Relaxed structures: TiNiAl4

Films of TiNiAl4 with (010) faces were cut to different thicknesses. Each has the bulk's composition, and bare surfaces. Indices refer to the conventional cell of the ordered crystal (Amm2). The in-plane lattice was held at the bulk's, and all atoms relaxed.

The (010) surface of TiNiAl4 (Amm2), 3.9 Å film, relaxed in PBEsol (VASP):
12
Lattice="3.8194 0 0 0 11.5028 0 0 0 14.9613" pbc="T T F"
Al 1.91 9.513 5.994
Al 0 0.077 6.23
Ti 0 7.442 6.527
Al 1.91 2.386 6.704
Al 1.91 5.4 6.659
Ni 0 3.939 7.257
Ni 0 9.691 7.704
Al 1.91 8.137 8.258
Al 1.91 11.151 8.302
Ti 0 1.69 8.434
Al 0 5.829 8.731
Al 1.91 3.762 8.967

The (010) surface of TiNiAl4 (Amm2), 5.9 Å film, relaxed in PBEsol (VASP):
18
Lattice="3.8194 0 0 0 11.5028 0 0 0 16.9226" pbc="T T F"
Al 1.91 5.535 6.308
Al 1.91 9.524 6.446
Al 0 11.402 6.447
Al 1.91 2.178 6.52
Ti 0 7.562 6.529
Ni 0 3.991 6.855
Ti 0 1.83 8.461
Al 1.91 3.848 8.461
Al 0 5.748 8.461
Al 1.91 7.791 8.461
Ni 0 9.79 8.461
Al 1.91 11.389 8.461
Ni 0 3.991 10.068
Al 1.91 2.178 10.403
Ti 0 7.562 10.393
Al 1.91 9.524 10.477
Al 0 11.402 10.475
Al 1.91 5.535 10.615

The (010) surface of TiNiAl4 (Amm2), 7.8 Å film, relaxed in PBEsol (VASP):
24
Lattice="3.8194 0 0 0 11.5028 0 0 0 18.8839" pbc="T T F"
Al 0 11.465 6.315
Al 1.91 5.43 6.407
Al 1.91 9.485 6.383
Al 1.91 2.356 6.545
Ti 0 7.45 6.577
Ni 0 3.989 6.945
Al 1.91 11.468 8.238
Ni 0 9.805 8.327
Al 1.91 7.702 8.42
Ti 0 1.885 8.473
Al 0 5.664 8.588
Al 1.91 3.82 8.699
Al 1.91 9.571 10.185
Al 0 11.416 10.296
Ti 0 7.636 10.411
Al 1.91 1.951 10.464
Ni 0 4.053 10.557
Al 1.91 5.717 10.646
Ni 0 9.74 11.939
Ti 0 1.699 12.307
Al 1.91 8.107 12.339
Al 1.91 3.734 12.501
Al 1.91 11.182 12.476
Al 0 5.714 12.569
